Relaxed structures: BiFeO3

In BiFeO3, every Fe atom was replaced by Mn, Co or Ni. Each began in the structure of BiFeO3, and the atoms and the lattice relaxed within its symmetry.

BiFeO3 (R3m), spin-polarized, unstable to distortion according to a learned potential, relaxed in r2SCAN (VASP):
{"group": "R3m", "cell": {"a": 5.644, "c": 7.175}, "sites": [["Bi", "3a", 0, 0, 0.0018], ["Fe", "3a", 0, 0, 0.4308], ["O", "9b", 0.018, 0.509, 0.8829]]}

BiMnO3 (R3m), spin-polarized, unstable to distortion according to a learned potential, relaxed in r2SCAN (VASP):
{"group": "R3m", "cell": {"a": 5.571, "c": 7.053}, "sites": [["Bi", "3a", 0, 0, 0.9944], ["Mn", "3a", 0, 0, 0.4158], ["O", "9b", 0.0159, 0.508, 0.8904]]}

BiMnO3 (R3m), spin-polarized, unstable to distortion according to a learned potential, relaxed in PBEsol (VASP):
{"group": "R3m", "cell": {"a": 5.52, "c": 7.002}, "sites": [["Bi", "3a", 0, 0, 0.9893], ["Mn", "3a", 0, 0, 0.4159], ["O", "9b", 0.0147, 0.5073, 0.892]]}

BiCoO3 (R3m), spin-polarized, unstable to distortion according to a learned potential, relaxed in r2SCAN (VASP):
{"group": "R3m", "cell": {"a": 5.458, "c": 6.876}, "sites": [["Bi", "3a", 0, 0, 0.986], ["Co", "3a", 0, 0, 0.4168], ["O", "9b", 0.0143, 0.5072, 0.8929]]}

BiCoO3 (R3m), spin-polarized, unstable to distortion according to a learned potential, relaxed in PBEsol (VASP) (doubtful):
{"group": "R3m", "cell": {"a": 5.373, "c": 6.727}, "sites": [["Bi", "3a", 0, 0, 0.9745], ["Co", "3a", 0, 0, 0.4202], ["O", "9b", 0.0152, 0.5076, 0.8955]]}

BiNiO3 (R3m), spin-polarized, unstable to distortion according to a learned potential, relaxed in PBEsol (VASP) (doubtful):
{"group": "R3m", "cell": {"a": 5.377, "c": 6.725}, "sites": [["Bi", "3a", 0, 0, 0.973], ["Ni", "3a", 0, 0, 0.4196], ["O", "9b", 0.0163, 0.5082, 0.8962]]}

BiNiO3 (R3m), held on the lattice of BiFeO3, spin-polarized, relaxed in r2SCAN (VASP):
{"group": "R3m", "cell": {"a": 5.644, "c": 7.175}, "sites": [["Bi", "3a", 0, 0, 0.0006], ["Ni", "3a", 0, 0, 0.4176], ["O", "9b", 0.0166, 0.5083, 0.8877]]}

BiNiO3 (R3m), held on the lattice of BiFeO3, spin-polarized, relaxed in PBEsol (VASP) (doubtful):
{"group": "R3m", "cell": {"a": 5.438, "c": 6.897}, "sites": [["Bi", "3a", 0, 0, 0.9821], ["Ni", "3a", 0, 0, 0.4182], ["O", "9b", 0.016, 0.508, 0.8936]]}
